Relaxed structures: NaCrF6

In NaCrF6, one Cr atom in 4 was replaced by V or Mn. All runs used one cell of 32 atoms, in which the atoms and the lattice relaxed.

NaCrF6 (R-3), spin-polarized, relaxed in PBEsol:
{"group": "R-3", "cell": {"a": 5.67, "c": 14.023}, "sites": [["Cr", "3b", 0, 0, 0.5], ["F", "18f", 0.0464, 0.4685, 0.2394], ["Na", "3a", 0, 0, 0]]}

V substituting for Cr in NaCrF6 (R-3), 1 in 4, spin-polarized, relaxed in PBEsol:
{"group": "R-3", "cell": {"a": 11.337, "c": 14.128}, "sites": [["Cr", "9d", 0, 0.5, 0.5], ["F", "18f", 0.0224, 0.7342, 0.7618], ["F", "18f", 0.0236, 0.2348, 0.7606], ["F", "18f", 0.0463, 0.145, 0.4272], ["F", "18f", 0.0687, 0.8791, 0.9058], ["Na", "3a", 0, 0, 0], ["Na", "9e", 0, 0.5, 0], ["V", "3b", 0, 0, 0.5]]}

Mn substituting for Cr in NaCrF6 (R-3), 1 in 4, spin-polarized, relaxed in PBEsol:
{"group": "R-3", "cell": {"a": 11.307, "c": 13.986}, "sites": [["Cr", "9d", 0, 0.5, 0.5], ["F", "18f", 0.0222, 0.2316, 0.7628], ["F", "18f", 0.0268, 0.734, 0.7584], ["F", "18f", 0.0464, 0.1451, 0.4267], ["F", "18f", 0.0623, 0.8721, 0.9058], ["Mn", "3b", 0, 0, 0.5], ["Na", "3a", 0, 0, 0], ["Na", "9e", 0, 0.5, 0]]}
